Crystal record: Pd2In (C2/m)

The starting structure is a calculated one from the Alexandria database (agm005541104).

We optimised the atoms and lattice with plane-wave r2SCAN in our DFT code, keeping the symmetry. For comparison we relaxed it with PBEsol (our DFT code) and the machine-learned potential PET-OMAD-S.

Computing times, on virtual CPUs of a shared AMD EPYC server
Method | k-points | One run
r2SCAN (our DFT code) | 11×11×7 | 80 s on 2 CPUs
r2SCAN (VASP) | 11×11×7 | not given
PBEsol (our DFT code) | 11×11×7 | 95 s on 1 CPU
r2SCAN+rVV10 (our DFT code) | 11×11×7 | 80 s on 1 CPU
HSE06 (our DFT code) | 10×10×7 | 2.9 min on 8 CPUs
PET-OMAD-S | n/a | under 1 s on 1 CPU
One run is the wall time to compute the 6-atom cell from scratch, at fixed geometry with those k-points, plus any analysis of its bands, orbitals and charges, which differs between methods.

The density of states is a broadened average over interpolated bands, and can be 20% or more from the value at the Fermi level itself.

The crystal is monoclinic, C2/m (No. 12), with a = 8.665 Å, b = 4.131 Å, c = 5.672 Å, β = 102.9°. Its sites are Pd 2a (0, 0, 0), 2c (0, 0, 1/2), 4i (0.328, 0, 0.185); In 4i (0.653, 0, 0.302).

At 0 K, PBEsol finds no imaginary vibration at the zone centre.

Property | r2SCAN | PBEsol | PET-OMAD-S
Formation energy (eV/atom) | −0.568 | −0.530 | −0.527
Volume per atom (Å³) | 16.49 | 16.14 | 16.16
Bulk modulus (GPa) | n/a | 157 | 147
Density of states at E_F (states/eV per atom) | 0.28 | 0.29 | n/a
Shear modulus (GPa) | n/a | 54 | 48
Debye temperature from elasticity (K) | n/a | 291 | 274
Highest phonon at Γ (cm⁻¹) | n/a | 202 | 197

It has no band gap in r2SCAN. It has none in HSE06 either.